Relaxed structures: LaIr

In LaIr, one La atom in 16 was replaced by Sr, Y or Ba. All runs used one cell of 32 atoms, in which the atoms and the lattice relaxed.

LaIr (P63/mmc), relaxed in r2SCAN:
{"group": "P6_3/mmc", "cell": {"a": 4.48, "c": 5.771}, "sites": [["Ir", "2a", 0, 0, 0], ["La", "2c", "1/3", "2/3", 0.25]]}

LaIr (P63/mmc), relaxed in HSE12s:
{"group": "P6_3/mmc", "cell": {"a": 4.462, "c": 5.792}, "sites": [["Ir", "2a", 0, 0, 0], ["La", "2d", "1/3", "2/3", 0.75]]}

LaIr (P63/mmc), relaxed in HSE06:
{"group": "P6_3/mmc", "cell": {"a": 4.464, "c": 5.782}, "sites": [["Ir", "2a", 0, 0, 0], ["La", "2c", "1/3", "2/3", 0.25]]}

Sr substituting for La in LaIr (P63/mmc), 1 in 16, relaxed in r2SCAN:
{"group": "P-6m2", "cell": {"a": 8.985, "c": 11.5}, "sites": [["Ir", "2h", "1/3", "2/3", 0.1242], ["Ir", "2h", "1/3", "2/3", 0.3739], ["Ir", "6n", 0.3322, 0.1661, 0.3753], ["Ir", "6n", 0.3417, 0.1709, 0.1256], ["La", "1b", 0, 0, 0.5], ["La", "2i", "2/3", "1/3", 0.2512], ["La", "3j", 0.5019, 0.0038, 0], ["La", "3k", 0.002, 0.501, 0.5], ["La", "6n", 0.1661, 0.3322, 0.2476], ["Sr", "1a", 0, 0, 0]]}

Sr substituting for La in LaIr (P63/mmc), 1 in 16, relaxed in PBEsol:
{"group": "P-6m2", "cell": {"a": 8.901, "c": 11.338}, "sites": [["Ir", "2h", "1/3", "2/3", 0.1244], ["Ir", "2h", "1/3", "2/3", 0.3742], ["Ir", "6n", 0.3322, 0.1661, 0.3751], ["Ir", "6n", 0.342, 0.171, 0.1255], ["La", "1b", 0, 0, 0.5], ["La", "2i", "2/3", "1/3", 0.2513], ["La", "3j", 0.5016, 0.0032, 0], ["La", "3k", 0.0018, 0.5009, 0.5], ["La", "6n", 0.1661, 0.3321, 0.2477], ["Sr", "1a", 0, 0, 0]]}

Sr substituting for La in LaIr (P63/mmc), 1 in 16, relaxed in HSE06:
{"group": "P-6m2", "cell": {"a": 8.945, "c": 11.538}, "sites": [["Ir", "2h", "1/3", "2/3", 0.1241], ["Ir", "2h", "1/3", "2/3", 0.3742], ["Ir", "6n", 0.3323, 0.1662, 0.3753], ["Ir", "6n", 0.3414, 0.1707, 0.1258], ["La", "1b", 0, 0, 0.5], ["La", "2i", "2/3", "1/3", 0.2509], ["La", "3j", 0.5021, 0.0041, 0], ["La", "3k", 0.0015, 0.5008, 0.5], ["La", "6n", 0.1663, 0.3326, 0.2477], ["Sr", "1a", 0, 0, 0]]}

Y substituting for La in LaIr (P63/mmc), 1 in 16, relaxed in r2SCAN:
{"group": "P-6m2", "cell": {"a": 8.942, "c": 11.517}, "sites": [["Ir", "2h", "1/3", "2/3", 0.1264], ["Ir", "2h", "1/3", "2/3", 0.374], ["Ir", "6n", 0.3292, 0.1646, 0.1226], ["Ir", "6n", 0.3339, 0.167, 0.3745], ["La", "1b", 0, 0, 0.5], ["La", "2i", "2/3", "1/3", 0.2493], ["La", "3j", 0.0021, 0.501, 0], ["La", "3k", 0.0018, 0.5009, 0.5], ["La", "6n", 0.165, 0.33, 0.2484], ["Y", "1a", 0, 0, 0]]}

Y substituting for La in LaIr (P63/mmc), 1 in 16, relaxed in PBEsol:
{"group": "P-6m2", "cell": {"a": 8.857, "c": 11.36}, "sites": [["Ir", "2h", "1/3", "2/3", 0.1261], ["Ir", "2h", "1/3", "2/3", 0.3743], ["Ir", "6n", 0.3298, 0.1649, 0.1231], ["Ir", "6n", 0.3339, 0.167, 0.3745], ["La", "1b", 0, 0, 0.5], ["La", "2i", "2/3", "1/3", 0.249], ["La", "3j", 0.0017, 0.5008, 0], ["La", "3k", 0.0014, 0.5007, 0.5], ["La", "6n", 0.1653, 0.3306, 0.2486], ["Y", "1a", 0, 0, 0]]}

Y substituting for La in LaIr (P63/mmc), 1 in 16, relaxed in HSE06:
{"group": "P-6m2", "cell": {"a": 8.907, "c": 11.541}, "sites": [["Ir", "2h", "1/3", "2/3", 0.126], ["Ir", "2h", "1/3", "2/3", 0.3741], ["Ir", "6n", 0.3293, 0.1646, 0.1228], ["Ir", "6n", 0.3338, 0.1669, 0.3745], ["La", "1b", 0, 0, 0.5], ["La", "2i", "2/3", "1/3", 0.2494], ["La", "3j", 0.0013, 0.5006, 0], ["La", "3k", 0.0016, 0.5008, 0.5], ["La", "6n", 0.1653, 0.3305, 0.2483], ["Y", "1a", 0, 0, 0]]}

Ba substituting for La in LaIr (P63/mmc), 1 in 16, relaxed in r2SCAN:
{"group": "P-6m2", "cell": {"a": 9.005, "c": 11.519}, "sites": [["Ba", "1a", 0, 0, 0], ["Ir", "2h", "1/3", "2/3", 0.1228], ["Ir", "2h", "1/3", "2/3", 0.3746], ["Ir", "6n", 0.3317, 0.1659, 0.3758], ["Ir", "6n", 0.3443, 0.1722, 0.1276], ["La", "1b", 0, 0, 0.5], ["La", "2i", "2/3", "1/3", 0.2522], ["La", "3j", 0.5031, 0.0062, 0], ["La", "3k", 0.0006, 0.5003, 0.5], ["La", "6n", 0.1673, 0.3347, 0.2489]]}

Ba substituting for La in LaIr (P63/mmc), 1 in 16, relaxed in PBEsol:
{"group": "P-6m2", "cell": {"a": 8.918, "c": 11.356}, "sites": [["Ba", "1a", 0, 0, 0], ["Ir", "2h", "1/3", "2/3", 0.1233], ["Ir", "2h", "1/3", "2/3", 0.3746], ["Ir", "6n", 0.3317, 0.1659, 0.3756], ["Ir", "6n", 0.3438, 0.1719, 0.1269], ["La", "1b", 0, 0, 0.5], ["La", "2i", "2/3", "1/3", 0.2526], ["La", "3j", 0.5026, 0.0051, 0], ["La", "3k", 0.0008, 0.5004, 0.5], ["La", "6n", 0.1671, 0.3341, 0.2488]]}

Ba substituting for La in LaIr (P63/mmc), 1 in 16, relaxed in HSE12s:
{"group": "P-6m2", "cell": {"a": 8.959, "c": 11.576}, "sites": [["Ba", "1a", 0, 0, 0], ["Ir", "2h", "1/3", "2/3", 0.1233], ["Ir", "2h", "1/3", "2/3", 0.3748], ["Ir", "6n", 0.3319, 0.166, 0.3757], ["Ir", "6n", 0.3431, 0.1716, 0.1271], ["La", "1b", 0, 0, 0.5], ["La", "2i", "2/3", "1/3", 0.2517], ["La", "3j", 0.5027, 0.0054, 0], ["La", "3k", 0.0003, 0.5001, 0.5], ["La", "6n", 0.1673, 0.3345, 0.249]]}

Ba substituting for La in LaIr (P63/mmc), 1 in 16, relaxed in HSE06:
{"group": "P-6m2", "cell": {"a": 8.965, "c": 11.552}, "sites": [["Ba", "1a", 0, 0, 0], ["Ir", "2h", "1/3", "2/3", 0.1232], ["Ir", "2h", "1/3", "2/3", 0.3748], ["Ir", "6n", 0.3318, 0.1659, 0.3757], ["Ir", "6n", 0.3434, 0.1717, 0.1272], ["La", "1b", 0, 0, 0.5], ["La", "2i", "2/3", "1/3", 0.2518], ["La", "3j", 0.5028, 0.0057, 0], ["La", "3k", 0.0003, 0.5002, 0.5], ["La", "6n", 0.1673, 0.3346, 0.249]]}
